Trigonal BaRhCu2 from first principles

The starting structure is a calculated one from the Alexandria database (agm003191508).

Method
The geometry is from r2SCAN (our DFT code, 500 eV cutoff) under symmetry constraints. Single-point runs followed with the hybrid HSE06 (our DFT code). Values from PBEsol (our DFT code) and the machine-learned potential PET-OMAD-S follow a separate relaxation.

Computing times, on virtual CPUs of a shared AMD EPYC server
Method | k-points | One run
r2SCAN (our DFT code) | 10×10×10 | 53 s on 1 CPU
r2SCAN (VASP) | 10×10×10 | not given
PBEsol (our DFT code) | 10×10×10 | 33 s on 1 CPU
SCAN+rVV10 (VASP) | 10×10×10 | not given
r2SCAN+SOC (our DFT code) | 10×10×10 | 81 s on 2 CPUs
HSE06 (our DFT code) | 10×10×10 | 41 s on 8 CPUs
PET-OMAD-S | n/a | under 1 s on 1 CPU
One run is the wall time to compute the 4-atom cell from scratch, at fixed geometry with those k-points, plus any analysis of its bands, orbitals and charges, which differs between methods.

The Fermi velocity is from interpolated bands, which at times puts it 10 to 20% too low. HSE06 tends to make a metal's bands too wide and its moments too large, so a GGA is often nearer to measurement. The density of states is a broadened average over interpolated bands, and can be 20% or more from the value at the Fermi level itself.

Structure
Trigonal, R-3m (No. 166, hexagonal axes), with a = 4.300 Å, c = 16.164 Å
Cu 6c (0, 0, 0.1858)
Rh 3b (0, 0, 1/2)
Ba 3a (0, 0, 0)

Stability
At 0 K, PBEsol finds no imaginary vibration at the zone centre.

Properties
Formation energy (eV/atom): r2SCAN gives −0.113, PBEsol gives −0.049, PET-OMAD-S gives −0.033
Volume per atom (Å³): r2SCAN gives 21.57, PBEsol gives 20.93, PET-OMAD-S gives 20.93
Bulk modulus (GPa): PBEsol gives 72, PET-OMAD-S gives 68
Density of states at E_F (states/eV per atom): r2SCAN gives 0.49, HSE06 gives 0.37, PBEsol gives 0.52
Shear modulus (GPa): PBEsol gives 25, PET-OMAD-S gives 24
Highest phonon at Γ (cm⁻¹): PBEsol gives 233, PET-OMAD-S gives 234
Mean Fermi velocity (10⁵ m/s): r2SCAN gives 5.0, HSE06 gives 6.5, PBEsol gives 4.6

It has no band gap in r2SCAN. It has none in HSE06 either.